Relaxed structures: In3Ga2Al3As8

One point defect at a time was put into In3Ga2Al3As8: As-on-Al antisite (site 2 of 3); In vacancy (site 2 of 3). The perfect cell has 48 atoms. Its lattice was held, and the atoms relaxed.

In3Ga2Al3As8 (Cm), relaxed in r2SCAN+D3(BJ)-ATM:
{"group": "Cm", "cell": {"a": 13.646, "b": 4.111, "c": 14.233, "beta": 100.02}, "sites": [["Al", "2a", 0.2517, 0.5, 0.6259], ["Al", "2a", 0.2524, 0, 0.8785], ["Al", "2a", 0.4985, 0.5, 0.9999], ["As", "2a", 0.1828, 0, 0.0301], ["As", "2a", 0.1938, 0.5, 0.2806], ["As", "2a", 0.197, 0, 0.5329], ["As", "2a", 0.199, 0.5, 0.7848], ["As", "2a", 0.4278, 0.5, 0.1443], ["As", "2a", 0.4303, 0, 0.4022], ["As", "2a", 0.4322, 0.5, 0.658], ["As", "2a", 0.4354, 0, 0.9166], ["Ga", "2a", 0.2455, 0.5, 0.1214], ["Ga", "2a", 0.2497, 0, 0.3737], ["In", "2a", 0.0021, 0, 0.5004], ["In", "2a", 0.0034, 0.5, 0.7568], ["In", "2a", 0.4985, 0, 0.2439]]}

A neutral As-on-Al antisite (site 2 of 3) in In3Ga2Al3As8 (Cm), 48-atom cell, relaxed in r2SCAN:
48
Lattice="6.849 -6.1894 0.0029 6.849 6.1894 0.0029 -2.4846 0 14.0672" pbc="T T T"
Al 6.832 -2.085 0.016
Al 13.663 0 0.038
Al 6.832 2.085 0.016
As 9.28 -2.07 0.428
As 9.28 2.07 0.428
As 2.369 0 0.589
Ga 9.894 0 1.712
Ga 3.059 -2.084 1.755
Ga 3.059 2.084 1.755
As 5.5 -2.063 2.04
As 5.5 2.063 2.04
As 12.326 0 2.051
In 6.224 -4.128 3.438
In 6.218 0 3.44
In 6.224 4.128 3.438
As 8.798 0 3.943
As 1.95 -2.077 3.977
As 1.95 2.077 3.977
Ga 9.339 -2.047 5.262
Ga 2.49 0 5.258
Ga 9.339 2.047 5.262
As 4.893 -4.127 5.66
As 4.89 0 5.661
As 4.893 4.127 5.66
In 5.638 -2.064 7.033
In -1.213 0 7.029
In 5.638 2.064 7.033
As 8.224 -2.042 7.486
As 1.369 0 7.49
As 8.224 2.042 7.486
Al 1.901 -2.081 8.757
Al 8.756 0 8.815
Al 1.901 2.081 8.757
As 4.28 -2.064 9.244
As 4.28 2.064 9.244
As 11.149 0 9.261
In 5.007 -4.119 10.642
In 5.035 0 10.607
In 5.007 4.119 10.642
As 0.767 -2.19 10.952
As 7.635 0 11.044
As 0.767 2.19 10.952
Al 8.133 -2.038 12.367
As 1.262 0 12.351
Al 8.133 2.038 12.367
As 3.696 -4.136 12.899
As 3.777 0 12.896
As 3.696 4.136 12.899

A neutral As-on-Al antisite (site 2 of 3) in In3Ga2Al3As8 (Cm), 48-atom cell, relaxed in PBEsol:
48
Lattice="6.8318 -6.1796 -0.0007 6.8318 6.1796 -0.0007 -2.4858 0 14.0336" pbc="T T T"
Al 6.816 -2.081 0.013
Al 13.635 0 0.027
Al 6.816 2.081 0.013
As 9.259 -2.065 0.427
As 9.259 2.065 0.427
As 2.378 0 0.572
Ga 3.051 -2.083 1.746
Ga 9.869 0 1.703
Ga 3.051 2.083 1.746
As 5.486 -2.06 2.037
As 12.298 0 2.041
As 5.486 2.06 2.037
In 6.209 -4.122 3.426
In 6.203 0 3.43
In 6.209 4.122 3.426
As 8.775 0 3.928
As 1.944 -2.072 3.962
As 1.944 2.072 3.962
Ga 9.309 -2.044 5.242
Ga 2.478 0 5.238
Ga 9.309 2.044 5.242
As 4.879 -4.12 5.643
As 4.876 0 5.646
As 4.879 4.12 5.643
In 5.62 -2.061 7.013
In -1.214 0 7.011
In 5.62 2.061 7.013
As 8.199 -2.04 7.461
As 1.362 0 7.464
As 8.199 2.04 7.461
Al 1.888 -2.075 8.734
Al 1.888 2.075 8.734
Al 8.723 0 8.789
As 4.268 -2.062 9.221
As 11.118 0 9.23
As 4.268 2.062 9.221
In 4.987 -4.115 10.614
In 5.014 0 10.581
In 4.987 4.115 10.614
As 0.758 -2.172 10.933
As 0.758 2.172 10.933
As 7.605 0 11.014
Al 8.101 -2.036 12.336
As 1.248 0 12.321
Al 8.101 2.036 12.336
As 3.68 -4.129 12.863
As 3.752 0 12.861
As 3.68 4.129 12.863

A neutral As-on-Al antisite (site 2 of 3) in In3Ga2Al3As8 (Cm), 48-atom cell, relaxed in r2SCAN+D3(BJ)-ATM:
48
Lattice="6.8229 -6.1658 0.0014 6.8229 6.1658 0.0014 -2.4782 0 14.0161" pbc="T T T"
Al 6.805 -2.077 0.012
Al 13.612 0 0.035
Al 6.805 2.077 0.012
As 9.244 -2.062 0.424
As 9.244 2.062 0.424
As 2.359 0 0.591
Ga 3.045 -2.077 1.749
Ga 9.853 0 1.702
Ga 3.045 2.077 1.749
As 5.477 -2.055 2.029
As 12.276 0 2.039
As 5.477 2.055 2.029
In 6.2 -4.113 3.423
In 6.193 0 3.425
In 6.2 4.113 3.423
As 8.763 0 3.925
As 1.942 -2.07 3.963
As 1.942 2.07 3.963
Ga 9.3 -2.038 5.241
Ga 2.477 0 5.238
Ga 9.3 2.038 5.241
As 4.872 -4.112 5.637
As 4.868 0 5.638
As 4.872 4.112 5.637
In 5.616 -2.056 7.006
In -1.209 0 7.004
In 5.616 2.056 7.006
As 8.193 -2.033 7.457
As 1.364 0 7.462
As 8.193 2.033 7.457
Al 1.892 -2.073 8.723
Al 1.892 2.073 8.723
Al 8.72 0 8.782
As 4.263 -2.057 9.21
As 11.105 0 9.225
As 4.263 2.057 9.21
In 4.989 -4.104 10.604
In 5.015 0 10.568
In 4.989 4.104 10.604
As 0.766 -2.182 10.911
As 0.766 2.182 10.911
As 7.605 0 11.003
Al 8.099 -2.03 12.322
As 1.251 0 12.306
Al 8.099 2.03 12.322
As 3.755 0 12.847
As 3.679 -4.121 12.852
As 3.679 4.121 12.852

A neutral In vacancy (site 2 of 3) in In3Ga2Al3As8 (Cm), 48-atom cell, relaxed in r2SCAN:
47
Lattice="6.849 -6.1894 0.0029 6.849 6.1894 0.0029 -2.4846 0 14.0672" pbc="T T T"
Al 13.687 0 0.008
As 9.292 -2.063 0.424
As 2.447 0 0.435
As 9.292 2.063 0.424
Ga 3.064 -2.067 1.732
Ga 9.921 0 1.731
Ga 3.064 2.067 1.732
As 5.512 -2.117 2.076
As 12.371 0 2.078
As 5.512 2.117 2.076
In 6.206 0 3.432
In 6.2 -4.163 3.599
In 6.2 4.163 3.599
As 1.984 -2.063 3.988
As 8.798 0 3.962
As 1.984 2.063 3.988
Ga 9.411 -2.041 5.298
Ga 9.411 2.041 5.298
Ga 2.457 0 5.356
As 4.899 0 5.681
As 4.929 -4.477 5.895
As 4.929 4.477 5.895
In 5.607 -2.171 7.012
In 5.607 2.171 7.012
As 8.198 -2.078 7.491
As 1.151 0 7.451
As 8.198 2.078 7.491
Al 1.849 -1.996 8.747
Al 8.797 0 8.748
Al 1.849 1.996 8.747
As 11.261 0 8.866
As 4.261 -2.052 9.24
As 4.261 2.052 9.24
In 4.989 -4.215 10.513
In 4.989 4.215 10.513
In 5.044 0 10.638
As 0.752 -2.055 11.013
As 7.665 0 11.012
As 0.752 2.055 11.013
Al 8.121 -2.074 12.338
Al 1.268 0 12.339
Al 8.121 2.074 12.338
As 3.7 -4.149 12.84
As 3.7 4.149 12.84
As 3.69 0 12.912
Al 4.354 -2.091 14.067
Al 4.354 2.091 14.067

A neutral In vacancy (site 2 of 3) in In3Ga2Al3As8 (Cm), 48-atom cell, relaxed in PBEsol:
47
Lattice="6.8318 -6.1796 -0.0007 6.8318 6.1796 -0.0007 -2.4858 0 14.0336" pbc="T T T"
Al 13.658 0 0.007
As 9.275 -2.058 0.425
As 2.449 0 0.442
As 9.275 2.058 0.425
Ga 3.056 -2.066 1.733
Ga 9.899 0 1.731
Ga 3.056 2.066 1.733
As 5.501 -2.127 2.083
As 12.346 0 2.091
As 5.501 2.127 2.083
In 6.186 0 3.42
In 6.189 -4.158 3.622
In 6.189 4.158 3.622
As 1.989 -2.063 3.991
As 8.774 0 3.954
As 1.989 2.063 3.991
Ga 9.406 -2.032 5.288
Ga 9.406 2.032 5.288
Ga 2.437 0 5.361
As 4.881 0 5.667
As 4.932 -4.546 5.933
As 4.932 4.546 5.933
In 5.584 -2.18 6.981
In 5.584 2.18 6.981
As 1.043 0 7.404
As 8.171 -2.077 7.463
As 8.171 2.077 7.463
Al 1.819 -1.974 8.705
Al 8.792 0 8.71
As 11.275 0 8.736
Al 1.819 1.974 8.705
As 4.235 -2.047 9.204
As 4.235 2.047 9.204
In 4.958 -4.225 10.458
In 4.958 4.225 10.458
In 5.036 0 10.606
As 0.731 -2.051 10.974
As 7.651 0 10.969
As 0.731 2.051 10.974
Al 8.089 -2.073 12.301
Al 1.251 0 12.302
Al 8.089 2.073 12.301
As 3.687 -4.148 12.792
As 3.687 4.148 12.792
As 3.675 0 12.876
Al 4.339 -2.095 14.031
Al 4.339 2.095 14.031

A neutral In vacancy (site 2 of 3) in In3Ga2Al3As8 (Cm), 48-atom cell, relaxed in r2SCAN+D3(BJ)-ATM:
47
Lattice="6.8229 -6.1658 0.0014 6.8229 6.1658 0.0014 -2.4782 0 14.0161" pbc="T T T"
Al 13.637 0 0.007
As 9.258 -2.055 0.421
As 2.44 0 0.435
As 9.258 2.055 0.421
Ga 3.052 -2.06 1.726
Ga 9.884 0 1.723
Ga 3.052 2.06 1.726
As 5.492 -2.113 2.069
As 12.326 0 2.072
As 5.492 2.113 2.069
In 6.18 0 3.418
In 6.178 -4.147 3.595
In 6.178 4.147 3.595
As 8.763 0 3.945
As 1.98 -2.057 3.976
As 1.98 2.057 3.976
Ga 9.378 -2.031 5.278
Ga 2.442 0 5.342
Ga 9.378 2.031 5.278
As 4.877 0 5.66
As 4.912 -4.481 5.887
As 4.912 4.481 5.887
In 5.582 -2.167 6.983
In 5.582 2.167 6.983
As 1.116 0 7.418
As 8.164 -2.071 7.461
As 8.164 2.071 7.461
Al 1.833 -1.983 8.709
Al 8.765 0 8.709
Al 1.833 1.983 8.709
As 11.226 0 8.806
As 4.238 -2.043 9.203
As 4.238 2.043 9.203
In 4.966 -4.203 10.467
In 4.966 4.203 10.467
In 5.027 0 10.598
As 0.745 -2.047 10.971
As 7.64 0 10.966
As 0.745 2.047 10.971
Al 8.088 -2.067 12.29
Al 1.26 0 12.293
Al 8.088 2.067 12.29
As 3.685 -4.134 12.789
As 3.685 4.134 12.789
As 3.674 0 12.865
Al 4.336 -2.085 14.015
Al 4.336 2.085 14.015
